Relaxed structures: HfTa3Nb4

The Hf and Ta atoms of HfTa3Nb4 were arranged in different patterns on the sites that they share. All patterns used one cell of 16 atoms with 8 of these sites, and the atoms and the lattice relaxed.

HfTa3Nb4 (P4/mmm), relaxed in r2SCAN (VASP):
{"group": "P4/mmm", "cell": {"a": 4.699, "c": 6.684}, "sites": [["Hf", "1a", 0, 0, 0], ["Nb", "4i", 0, 0.5, 0.2583], ["Ta", "1b", 0, 0, 0.5], ["Ta", "1c", 0.5, 0.5, 0], ["Ta", "1d", 0.5, 0.5, 0.5]]}

HfTa3Nb4 (I41/amd), relaxed in PBEsol (Quantum ESPRESSO):
{"group": "I4_1/amd", "origin": 2, "cell": {"a": 6.603, "c": 13.164}, "sites": [["Hf", "4b", 0, 0.25, 0.375], ["Nb", "16f", 0.2411, 0, 0], ["Ta", "4a", 0, 0.25, 0.875], ["Ta", "8e", 0, 0.25, 0.126]]}

HfTa3Nb4 (I4/mmm), relaxed in PBEsol (Quantum ESPRESSO):
{"group": "I4/mmm", "cell": {"a": 6.601, "c": 13.168}, "sites": [["Hf", "4e", 0, 0, 0.1232], ["Nb", "8f", 0.25, 0.25, 0.25], ["Nb", "8h", 0.2419, 0.2419, 0.5], ["Ta", "4e", 0, 0, 0.3735], ["Ta", "8g", 0, 0.5, 0.1249]]}

HfTa3Nb4 (Cmmm), relaxed in PBEsol (Quantum ESPRESSO):
{"group": "Cmmm", "cell": {"a": 6.605, "b": 13.177, "c": 3.299}, "sites": [["Hf", "2a", 0, 0, 0], ["Nb", "8q", 0.2415, 0.3717, 0.5], ["Ta", "2b", 0, 0.5, 0], ["Ta", "4i", 0, 0.2488, 0]]}
